Relaxed structures: BaSiN2

In BaSiN2, one N atom in 16 (4-fold site) was replaced by C or S. All runs used one cell of 32 atoms, in which the atoms and the lattice relaxed.

BaSiN2 (P21/c), relaxed in PBE (VASP):
{"group": "P2_1/c", "cell": {"a": 6.449, "b": 7.652, "c": 5.657, "beta": 116.01}, "sites": [["Ba", "4e", 0.3272, 0.0637, 0.6636], ["N", "4e", 0.1908, 0.75, 0.8454], ["N", "4e", 0.2017, 0.0798, 0.1008], ["Si", "4e", 0.097, 0.6402, 0.5485]]}

C substituting for N (4-fold site) in BaSiN2 (P21/c), 1 in 16, spin-polarized, relaxed in PBE (VASP):
32
Lattice="2.8433 -5.7932 -0.0042 5.6711 -0.002 7.6724 -5.7009 -0.0014 7.6945" pbc="T T T"
Si 2.826 -5.241 1.068
N 1.419 -4.707 1.923
N 2.805 -1.18 3.239
Ba -0.008 -1.892 3.341
Ba 2.83 -3.881 4.333
N 0.002 -4.625 4.453
Si -2.85 -0.564 4.932
Si 2.833 -0.586 4.925
N -1.434 -1.127 5.766
N 1.408 -1.129 5.754
N 4.256 -1.125 5.752
Si -0.008 -0.581 6.591
N 2.843 -4.641 7.038
N -2.87 -4.627 7.082
Ba -0.042 -3.871 7.159
Ba 5.682 -3.891 7.178
Ba -2.856 -1.866 8.201
Ba 2.808 -1.918 8.194
N 0.003 -1.179 8.272
N 5.674 -1.177 8.276
Si 2.872 -5.234 8.727
N -1.476 -4.697 9.625
N 4.282 -4.709 9.581
C 1.402 -4.564 9.601
Si 5.683 -5.247 10.444
Si -0.069 -5.231 10.477
N 2.83 -1.176 10.924
Ba -0.003 -1.897 10.998
Ba 2.841 -3.881 12.046
N -0.034 -4.644 12.166
N 1.399 -1.087 13.45
Si -0.033 -0.572 14.285

S substituting for N (4-fold site) in BaSiN2 (P21/c), 1 in 16, spin-polarized, relaxed in PBE (VASP):
32
Lattice="2.8769 -5.8614 0.0039 5.7352 -0.0143 7.7283 -5.79 -0.0233 7.7684" pbc="T T T"
Si 2.835 -5.31 1.093
N 1.434 -4.82 1.958
Ba -0.059 -1.927 3.343
N 2.824 -1.179 3.28
Ba 2.791 -3.914 4.396
N -0.016 -4.712 4.475
N 5.582 -4.752 4.591
Si -2.9 -0.591 4.963
Si 2.838 -0.633 5.018
N 1.417 -1.298 5.795
N -1.453 -1.139 5.777
N 4.292 -1.118 5.83
Si 0 -0.652 6.592
N 3.019 -4.769 7.043
Ba -0.138 -3.962 7.145
N -2.928 -4.709 7.186
Ba 5.805 -3.917 7.243
Ba 2.871 -1.926 8.22
Ba -2.898 -1.849 8.27
N -0.006 -1.207 8.324
N 5.753 -1.192 8.328
Si 3.12 -5.378 8.685
N 4.415 -4.784 9.6
S 1.399 -4.381 9.691
N -1.591 -4.778 9.771
Si 5.764 -5.355 10.53
Si -0.318 -5.36 10.715
N 2.84 -1.214 11.011
Ba -0.026 -1.877 11.147
Ba 2.93 -3.973 12.238
N 1.398 -1.086 13.565
Si -0.051 -0.598 14.415
